Orthorhombic YScAg2S4 from first principles

This crystal was derived from YAgS2 (P-421m) by replacing 50% of the Y by Sc in an ordered pattern.

Method
HSE06: hybrid DFT (our DFT code), gave the structure
r2SCAN: meta-GGA DFT (our DFT code), relaxed for itself
PET-MAD-S 1.6: machine-learned potential, relaxed for itself

Computing times, on virtual CPUs of a shared AMD EPYC server
Method | k-points | One run
HSE06 (our DFT code) | 4×4×6 | 2 min on 2 CPUs
r2SCAN (our DFT code) | 4×4×6 | 41 s on 1 CPU
TASK (GPAW) | 4×4×6 | not given
r2SCAN+rVV10 (VASP) | 4×4×6 | not given
HSE12s (our DFT code) | 3×3×4 | 82 s on 1 CPU
PET-MAD-S 1.6 | n/a | under 1 s on 1 CPU
One run is the wall time to compute the 8-atom cell from scratch, at fixed geometry with those k-points, plus any analysis of its bands, orbitals and charges, which differs between methods. Semilocal runs correct the energies, forces and stresses of HSE12s (our DFT code) for a coarse k-mesh, and a single run's time leaves them out.

The formation energy's elemental references include the S8 molecule.

Structure
The crystal is orthorhombic (Cmm2). Its primitive cell in JSON:
{"lattice_angstrom": [[6.4435, -0.0127, 0.0], [-0.0127, 6.4435, 0.0], [0.0, 0.0, 3.9642]], "species": ["S", "S", "S", "S", "Sc", "Y", "Ag", "Ag"], "fractional": [[0.3095, 0.1905, 0.7296], [0.2077, 0.7077, 0.2757], [0.6905, 0.8095, 0.7296], [0.7923, 0.2923, 0.2757], [0.5, 0.0, 0.2205], [0.0, 0.5, 0.7741], [0.0, 0.0, 0.9974], [0.5, 0.5, 0.9974]]}

Properties
Band gap (eV): HSE06 gives 1.97, r2SCAN gives 1.27
Formation energy (eV/atom): HSE06 gives −1.454, r2SCAN gives −1.497, PET-MAD-S 1.6 gives −1.511
Volume per atom (Å³): HSE06 gives 20.57, r2SCAN gives 20.56, PET-MAD-S 1.6 gives 20.60
Bulk modulus (GPa): PET-MAD-S 1.6 gives 70

In HSE06 the gap is direct. Local-orbital LDA in the program CP2K disagrees on the volume per atom, giving 19.06 Å³.

Stability
At 0 K, HSE06 finds no imaginary vibration at the zone centre. Its HSE06 energy of mixing from YAgS2 and ScAgS2 in the P-421m structure is +5 meV/atom.